Relaxed structures: CrCo3Si4

One point defect at a time was put into CrCo3Si4: Si vacancy (next to 6 Co, 1 Cr and 6 Si); Co vacancy. The perfect cell has 32 atoms. Its lattice was held, and the atoms relaxed.

A neutral Si vacancy (next to 6 Co, 1 Cr and 6 Si) in CrCo3Si4 (R3), 32-atom cell, spin-polarized, relaxed in PBEsol:
{"group": "R3", "cell": {"a": 12.535, "c": 7.729}, "sites": [["Co", "9b", 0.045, 0.7012, 0.9555], ["Co", "9b", 0.0477, 0.2053, 0.9591], ["Co", "9b", 0.1323, 0.0114, 0.6195], ["Co", "9b", 0.1586, 0.4545, 0.9521], ["Cr", "3a", 0, 0, 0.1341], ["Cr", "9b", 0.001, 0.4995, 0.1387], ["Si", "9b", 0.0206, 0.8886, 0.3874], ["Si", "9b", 0.0216, 0.3885, 0.3872], ["Si", "9b", 0.0319, 0.8175, 0.725], ["Si", "9b", 0.1665, 0.8322, 0.1739], ["Si", "9b", 0.189, 0.7197, 0.7096]]}

A neutral Co vacancy in CrCo3Si4 (R3), 32-atom cell, spin-polarized, relaxed in PBEsol:
31
Lattice="0 7.2371 2.5763 6.2675 3.6185 -2.5763 -6.2675 3.6185 -2.5763" pbc="T T T"
Cr 0.011 7.236 -4.07
Co 3.996 4.133 -2.923
Co -4.672 5.285 -2.925
Co 1.593 5.36 -2.908
Co -2.452 6.803 -2.923
Co 3.822 6.827 -2.916
Co 0.847 9.551 -2.945
Co -1.571 10.742 -2.904
Co 0.695 12.241 -2.918
Si -0.555 5.804 -2.154
Si -0.988 8.446 -2.21
Si 1.54 7.504 -2.069
Cr -0.01 3.626 -1.513
Cr 3.173 9.039 -1.48
Cr -3.134 9.07 -1.506
Si -3.151 5.419 -1.209
Si 3.141 5.4 -1.228
Si 0.021 10.815 -1.22
Co -1.549 7.169 -0.361
Co -2.288 11.364 -0.372
Co 0.893 5.973 -0.319
Si 2.449 7.669 0.341
Si 2.098 10.166 0.343
Si -0.55 2.169 0.367
Si 1.534 3.838 0.374
Si -0.959 4.847 0.398
Si -3.705 7.573 0.404
Si -1.568 9.291 0.403
Si 4.701 9.282 0.401
Si -4.095 10.252 0.424
Si 0.051 7.3 1.322
